Relaxed structures: AgBiO2

Films of AgBiO2 with (110) faces were cut to different thicknesses. Each has the bulk's composition, and bare surfaces. Indices refer to the conventional cell of the ordered crystal (Pmc21). The in-plane lattice was held at the bulk's, and all atoms relaxed.

The (110) surface of AgBiO2 (Pmc21), 3.5 Å film, relaxed in PBE (VASP):
8
Lattice="4.8865 0 0 0 7.538 0 0 0 14.7383" pbc="T T F"
Bi 2.313 3.77 6.225
O 0.16 3.7 6.767
O 2.456 5.569 7.162
Ag 2.4 0.253 7.297
Ag 4.844 5.981 7.442
O 0.013 0.665 7.576
O 2.603 2.534 7.972
Bi 4.756 2.464 8.513

The (110) surface of AgBiO2 (Pmc21), 7.0 Å film, relaxed in PBE (VASP):
16
Lattice="4.8865 0 0 0 7.538 0 0 0 18.2622" pbc="T T F"
Bi 2.301 2.735 5.6
O 0.224 2.158 5.745
O 2.661 1.152 7.012
Ag 2.427 6.322 7.026
O 2.322 4.12 7.137
O 0.014 6.751 7.228
Bi 4.771 1.265 7.64
Ag 2.384 3.534 9.143
Ag 4.827 5.817 9.119
Bi 2.327 0.548 10.622
O 2.457 2.6 11.034
O 4.765 5.231 11.125
Ag 4.87 3.029 11.236
O 0.218 0.661 11.251
O 2.667 7.193 12.517
Bi 4.744 6.616 12.662

The (110) surface of AgBiO2 (Pmc21), 10.6 Å film, relaxed in PBE (VASP):
24
Lattice="4.8865 0 0 0 7.538 0 0 0 21.7861" pbc="T T F"
Bi 2.332 4.12 6.163
Ag 2.354 0.344 6.584
O 0.194 3.863 6.599
O 4.838 0.65 6.718
O 2.435 5.707 7.465
O 2.63 2.604 7.668
Ag 4.823 6.081 7.818
Bi 4.823 2.277 8.048
Bi 2.377 7.164 9.964
Ag 2.363 3.37 10.152
O 0.182 6.867 10.336
O 4.854 3.693 10.478
O 2.411 1.237 11.308
O 2.626 5.601 11.45
Ag 4.806 1.56 11.634
Bi 4.821 5.304 11.822
Bi 2.38 2.653 13.738
Ag 2.38 6.387 13.969
O 0.187 2.326 14.118
O 4.879 6.761 14.321
O 2.395 4.28 15.069
O 2.637 1.067 15.187
Ag 4.797 4.586 15.202
Bi 4.775 0.81 15.623
